Trigonal Mg2Cd3S4Se from first principles

Mg2Cd3S4Se was modelled from Mg2Zn3S4Se (R3m; itself made from ZnS by substitution) by replacing Zn by Cd.

Quantum ESPRESSO relaxed the cell in PBE, with GBRV 1.5 ultrasoft PBE pseudopotentials, cutoffs of 45 Ry for the orbitals and 360 Ry for the density, and Gaussian smearing of 0.02 eV. That geometry also served for mBJ (VASP). A copy was also relaxed with the machine-learned potential SevenNet-0.

Computing times, on virtual CPUs of a shared server
Method | k-points | One run
PBE (Quantum ESPRESSO) | 8×8×8 | 5.2 min on 8 CPUs
mBJ (VASP) | 8×8×8 | not given
SevenNet-0 | n/a | under 1 s on 1 CPU
One run is the wall time to compute the 10-atom cell from scratch, at fixed geometry with those k-points, plus any analysis of its bands, orbitals and charges, which differs between methods.

The formation energy's elemental references include the S8 molecule.

data_Mg2Cd3S4Se
_symmetry_space_group_name_H-M 'R3m'
_symmetry_Int_Tables_number 160
_cell_length_a 4.178
_cell_length_b 4.178
_cell_length_c 50.86
_cell_angle_alpha 90
_cell_angle_beta 90
_cell_angle_gamma 120
loop_
_atom_site_label
_atom_site_fract_x
_atom_site_fract_y
_atom_site_fract_z
Mg1 0 0 0.532
Mg2 0 0 0.0012
S1 0 0 0.6815
S2 0 0 0.0825
S3 0 0 0.4835
S4 0 0 0.9527
Cd1 0 0 0.732
Cd2 0 0 0.1331
Cd3 0 0 0.2688
Se1 0 0 0.2161

Property | Method and value
Band gap (eV) | PBE gives 1.55, mBJ gives 2.95
Formation energy (eV/atom) | PBE gives −0.927, SevenNet-0 gives −0.920
Volume per atom (Å³) | PBE gives 25.63, SevenNet-0 gives 25.72
Bulk modulus (GPa) | SevenNet-0 gives 50
Harmonic-mean electron mass (m_e) | PBE gives 0.169
Harmonic-mean hole mass (m_e) | PBE gives 0.46

In PBE the gap is direct; the valence edge is mainly S p and Se p; the conduction edge is mainly Cd s and S s.

At 0 K, SevenNet-0 finds no imaginary vibration in a supercell of 40 atoms.